Monoclinic Ga2Te3Se2 from first principles

Ga2Te3Se2 was built from Ga2Se5 (C2/m) by replacing 60% of the Se by Te in an ordered pattern.

How was it computed?
Our DFT code relaxed the cell in r2SCAN+D3(BJ), with our DFT code's soft PAW datasets, plane waves to 500 eV, Gaussian smearing of 0.02 eV. A copy was also relaxed with the hybrid HSE06+D3(BJ) (our DFT code) and rVV10 (our DFT code).

Computing times, on virtual CPUs of a shared AMD EPYC server
Method | k-points | One run
r2SCAN+D3(BJ) (our DFT code) | 7×7×7 | 3 min on 1 CPU
r2SCAN+D3(BJ) (VASP) | 7×7×7 | not given
rVV10 (our DFT code) | 7×7×7 | 1.8 min on 1 CPU
r2SCAN+D4 (our DFT code) | 7×7×7 | 1.7 min on 1 CPU
SCAN+rVV10 (VASP) | 7×7×7 | not given
DD-RSH-CAM (our DFT code) | 4×4×4 | 83 s on 2 CPUs
HSE06+D3(BJ) (our DFT code) | 4×4×4 | 84 s on 2 CPUs
One run is the wall time to compute the 7-atom cell from scratch, at fixed geometry with those k-points, plus any analysis of its bands, orbitals and charges, which differs between methods. One run of DD-RSH-CAM (our DFT code) leaves out the run for its permittivity. Semilocal runs correct the energies, forces and stresses of HSE06+D3(BJ) (our DFT code) for a coarse k-mesh, and a single run's time leaves them out.

Spin-orbit coupling is left out of the properties listed below, though the crystal holds Te. HSE06+D3(BJ) (our DFT code): In tests on layered crystals, this functional made a layer's own lattice about 1% too small, and put the layers about 3% too close. The HSE06+D3(BJ) k-mesh is coarse, which can put its gap about 0.05 eV off.

Where are the atoms?
The crystal is monoclinic (C2/m). Its primitive cell in fractional coordinates:
a, b, c = 4.077, 6.828, 8.007 Å; α, β, γ = 79.06°, 104.75°, 107.37°
Ga 0.6199 0.8428 0.3969
Ga 0.3801 0.1572 0.6031
Te 0 0 0
Te 0.8216 0.2552 0.388
Te 0.1784 0.7448 0.612
Se 0.5805 0.2848 0.8761
Se 0.4195 0.7152 0.1239

What does the calculation predict?
Band gap (eV): r2SCAN+D3(BJ) gives 0.79, HSE06+D3(BJ) gives 1.05, rVV10 gives 0.46
Formation energy (eV/atom): r2SCAN+D3(BJ) gives −0.353, HSE06+D3(BJ) gives −0.346, rVV10 gives −0.269
Volume per atom (Å³): r2SCAN+D3(BJ) gives 29.17, HSE06+D3(BJ) gives 26.80, rVV10 gives 29.98
Bulk modulus (GPa): r2SCAN+D3(BJ) gives 20, HSE06+D3(BJ) gives 27, rVV10 gives 22

In r2SCAN+D3(BJ) the gap is indirect; the valence edge is mainly Te p; the conduction edge is mainly Te p and Ga s.

What is known of its stability?
At 0 K, rVV10 finds no imaginary vibration at the zone centre, though HSE06+D3(BJ) finds it unstable, with imaginary vibration at the zone centre (down to 42i cm⁻¹).